Zr2PdAg3In2 (P-4m2)

This crystal was modelled from Zr2PdCu3In2 (P-4m2) by replacing Cu by Ag.

How was it computed?
We optimised the atoms and lattice with plane-wave r2SCAN in our DFT code, keeping the symmetry. For comparison we relaxed it with PBEsol (our DFT code) and the machine-learned potential MACE-MPA-0.

Computing times, on virtual CPUs of a shared AMD EPYC server
Method | k-points | One run
r2SCAN (our DFT code) | 8×8×6 | 97 s on 1 CPU
PBEsol (our DFT code) | 8×8×6 | 63 s on 1 CPU
SCAN+rVV10 (VASP) | 8×8×6 | not given
LAK (VASP) | 8×8×6 | not given
HSE06 (our DFT code) | 7×7×5 | 76 s on 6 CPUs
MACE-MPA-0 | n/a | under 1 s on 1 CPU
PBEsol+DMFT (w2dynamics) | 8×8×6 | not given
One run is the wall time to compute the 8-atom cell from scratch, at fixed geometry with those k-points, plus any analysis of its bands, orbitals and charges, which differs between methods. DMFT's k-points and times are for primitive cells, which can have fewer atoms, and one run covers its bands and all the iterations of its loop.

The resistivity is only the part that phonons cause in a perfect, ordered crystal, by the Boltzmann equation with harmonic phonons and no thermal expansion. In tests, half of 74 compounds measured 1.1 to 2 times r2SCAN's value, or 1.2 to 2.1 times PBEsol's, in part from their defects. A quarter measured more, carbides often several times as much, and a few about a third less than was computed. The mean over directions is the inverse of the mean conductivity, and is near a polycrystal's value.

What does the calculation predict?
Method | Formation energy (eV/atom) | Volume per atom (Å³) | Resistivity from phonons at 300 K (mean over directions), in μΩ cm | Bulk modulus (GPa)
r2SCAN | −0.330 | 18.87 | 25.9 | n/a
PBEsol | −0.343 | 18.41 | 25.7 | 129
MACE-MPA-0 | −0.289 | 19.32 | n/a | n/a

It has no band gap in r2SCAN. It has none in HSE06 either. Dynamical mean-field theory (PBEsol+DMFT in w2dynamics; U = 5.1 eV and J = 0.7 eV on Pd d) describes the paramagnet at 600 K. Such results depend on U and J. The paramagnet is a Fermi liquid. It has a mass enhancement of 1.0 and no large unscreened d moment.

What is known of its stability?
At 0 K, r2SCAN finds no imaginary vibration in a supercell of 144 atoms, though MACE-MPA-0 finds a vibration that is very soft or unstable.

Where are the atoms?
The crystal is tetragonal (P-4m2). Its primitive cell in fractional coordinates:
a, b, c = 4.756, 4.756, 6.676 Å; α, β, γ = 90°, 90°, 90°
Ag 0.5 0.5 0
Ag 0.5 0.5 0.5
Ag 0 0 0.5
Zr 0 0.5 0.2412
Zr 0.5 0 0.7588
Pd 0 0 0
In 0 0.5 0.7524
In 0.5 0 0.2476